Relaxed structures: VGe2O6

Films of VGe2O6 with (001) faces were cut to different thicknesses. Each has the bulk's composition, and bare surfaces. Indices refer to the conventional cell of the ordered crystal (C2/c). The in-plane lattice was held at the bulk's, and all atoms relaxed.

VGe2O6 (C2/c), spin-polarized, relaxed in r2SCAN:
{"group": "C2/c", "cell": {"a": 9.944, "b": 8.806, "c": 5.517, "beta": 110.54}, "sites": [["Ge", "8f", 0.2037, 0.0879, 0.7659], ["O", "8f", 0.1064, 0.4308, 0.1152], ["O", "8f", 0.1327, 0.0226, 0.4508], ["O", "8f", 0.1453, 0.2763, 0.7426], ["V", "4e", 0, 0.3992, 0.75]]}

The (001) surface of VGe2O6 (C2/c), 5.2 Å film, spin-polarized, relaxed in PBEsol:
18
Lattice="6.6153 0.0005 0 -0.7842 6.5687 0 0 0 17.598" pbc="T T F"
O 4.182 2.386 6.406
O 6.318 0.355 6.497
O 0.897 2.858 6.77
Ge 5.87 1.985 7.025
V 2.566 2.293 7.254
O 2.236 0.646 7.47
Ge 0.042 5.974 7.617
O 5.685 2.103 8.775
O 2.99 2.759 8.804
O 1.427 5.065 8.794
O 5.348 5.722 8.823
Ge 4.375 1.851 9.981
O 2.966 0.609 10.128
V 1.852 5.531 10.344
Ge 5.163 5.839 10.573
O 3.521 4.966 10.828
O 5.499 0.901 11.101
O 0.235 5.438 11.192

The (001) surface of VGe2O6 (C2/c), 7.8 Å film, spin-polarized, relaxed in PBEsol:
27
Lattice="6.6153 0.0005 0 -0.7842 6.5687 0 0 0 20.1895" pbc="T T F"
O 5.244 0.885 6.007
O 3.605 3.234 6.868
Ge 5.195 2.199 7.006
O 0.251 3.068 7.084
O 2.168 1.131 7.165
V 1.977 2.961 7.467
O 1.889 4.844 8.182
Ge 1.061 6.394 8.196
O -0.602 6.14 8.686
O 5.085 1.919 8.828
O 2.351 2.847 9.352
O 2.829 0.144 9.785
Ge 3.688 1.727 9.814
V 2.28 4.704 10.095
O 4.302 4.709 10.404
Ge 5.772 5.75 10.375
O 0.427 4.555 10.837
O -0.034 0.59 11.361
O 4.047 2.013 11.504
Ge 4.102 3.694 11.994
O 2.466 4.332 12.008
V 0.585 4.196 12.722
O 5.361 4.17 13.025
O 0.896 2.495 13.106
Ge 0.231 0.733 13.184
O 0.663 5.846 13.321
O 5.536 0.626 14.182

The (001) surface of VGe2O6 (C2/c), 7.8 Å film, spin-polarized, relaxed in r2SCAN:
27
Lattice="6.6418 -0.0072 0 -0.795 6.5941 0 0 0 20.1895" pbc="T T F"
O 5.27 0.957 6.03
O 3.693 3.233 6.96
O 2.173 1.131 7.147
Ge 5.228 2.23 7.125
O 0.216 3.04 7.21
V 2.006 2.99 7.481
O 1.909 4.89 8.129
Ge 1.103 6.426 8.18
O -0.563 6.154 8.645
O 5.057 1.796 8.879
O 2.387 2.836 9.389
O 2.823 0.132 9.804
Ge 3.675 1.695 9.89
V 2.244 4.674 10.095
Ge 5.757 5.735 10.299
O 4.307 4.703 10.385
O 0.401 4.598 10.8
O 6.489 0.525 11.31
O 4.046 2.062 11.545
Ge 4.119 3.749 12.009
O 2.498 4.367 12.06
V 0.6 4.238 12.708
O 0.862 2.467 12.979
O 5.376 4.176 13.043
Ge 0.258 0.753 13.065
O 0.641 5.942 13.23
O 5.631 0.636 14.16

The (001) surface of VGe2O6 (C2/c), 10.4 Å film, spin-polarized, relaxed in PBEsol:
36
Lattice="6.6153 0.0005 0 -0.7842 6.5687 0 0 0 22.781" pbc="T T F"
O 5.226 1.009 6.027
O 3.628 3.347 6.876
Ge 5.25 2.32 7.029
O 0.312 3.176 7.052
O 2.211 1.227 7.176
V 2.024 3.027 7.48
O 1.93 4.921 8.208
Ge 1.146 6.507 8.255
O -0.537 6.236 8.627
O 5.175 2.101 8.852
O 2.376 2.871 9.366
O 2.976 0.246 9.772
Ge 3.796 1.864 9.858
V 2.383 4.752 10.044
O 4.223 4.671 10.119
Ge 5.694 5.6 10.223
O 0.54 4.72 10.756
O 6.306 0.476 11.215
O 4.098 2.035 11.565
O 2.463 4.359 12.025
Ge 3.925 3.479 12.558
V 0.621 4.327 12.737
O 5.396 4.408 12.662
Ge -0.008 0.647 12.923
O 0.812 2.265 13.009
O 0.628 6.208 13.415
O 5.228 0.41 13.929
O 3.541 2.843 14.154
Ge 1.858 2.572 14.526
O 1.074 4.158 14.573
V 0.979 6.051 15.301
O 1.577 1.283 15.605
O 2.692 5.903 15.728
Ge 5.153 0.19 15.752
O -0.624 5.732 15.905
O 5.177 1.502 16.754

The (001) surface of VGe2O6 (C2/c), 10.4 Å film, spin-polarized, relaxed in r2SCAN:
36
Lattice="6.6418 -0.0072 0 -0.795 6.5941 0 0 0 22.781" pbc="T T F"
O 5.289 1.076 6.067
O 3.752 3.352 6.972
O 2.273 1.213 7.148
Ge 5.296 2.364 7.151
O 0.303 3.143 7.183
V 2.077 3.048 7.502
O 1.972 4.962 8.202
Ge 1.202 6.541 8.233
O -0.476 6.261 8.593
O 5.168 1.985 8.914
O 2.416 2.875 9.401
O 2.965 0.249 9.795
Ge 3.782 1.84 9.916
O 4.261 4.733 10.072
V 2.408 4.767 10.057
Ge 5.733 5.632 10.166
O 0.524 4.749 10.746
O 6.34 0.451 11.182
O 4.102 2.056 11.599
O 2.481 4.36 12.035
Ge 3.914 3.47 12.615
V 0.597 4.342 12.724
O 5.386 4.369 12.709
Ge 0.018 0.675 12.865
O 0.835 2.266 12.986
O 0.589 6.234 13.38
O 5.274 0.523 13.867
O 3.481 2.848 14.188
Ge 1.803 2.569 14.548
O 1.033 4.147 14.579
V 0.928 6.061 15.279
Ge 5.146 0.144 15.63
O 1.527 1.303 15.633
O 2.703 5.967 15.598
O 5.895 5.75 15.809
O 5.153 1.432 16.714
